Orthorhombic CaSnO2Se from first principles

This crystal was derived from BaTiO2S (Amm2; itself made from BaTiO3 by substitution) by replacing S by Se, then replacing Ba by Ca, then replacing Ti by Sn.

PBE: plane-wave DFT (VASP), gave the structure
CHGNet 0.3.0: machine-learned potential, relaxed for itself

Computing times, on virtual CPUs of a shared server
Method | k-points | One run
PBE (VASP) | 8×10×10 | 3.7 min on 1 CPU
r2SCAN (VASP) | 8×10×10 | 3.3 min on 2 CPUs
CHGNet 0.3.0 | n/a | under 1 s on 1 CPU
One run is the wall time to compute the 5-atom cell from scratch, at fixed geometry with those k-points, plus any analysis of its bands, orbitals and charges, which differs between methods.

A machine-learned potential finds that this structure, once disturbed, distorts and gains at least 379 meV per atom.

Method | Formation energy (eV/atom) | Volume per atom (Å³)
PBE | −1.432 | 18.15
CHGNet 0.3.0 | n/a | 17.90

It has no band gap in PBE, and the states at the Fermi level are mainly O p.

At 0 K, CHGNet 0.3.0 finds it unstable, with imaginary vibration at the zone centre (down to 173i cm⁻¹).

The crystal is orthorhombic (Amm2). Its primitive cell in JSON:
{"lattice_angstrom": [[5.3418, 0.0, 0.0], [0.0, 2.925, 2.904], [0.0, -2.925, 2.904]], "species": ["O", "O", "Se", "Sn", "Ca"], "fractional": [[0.5, 0.0159, 0.5672], [0.5, 0.5672, 0.0159], [0.0, 0.4442, 0.4442], [0.5, 0.5133, 0.5133], [0.0, 0.9392, 0.9392]]}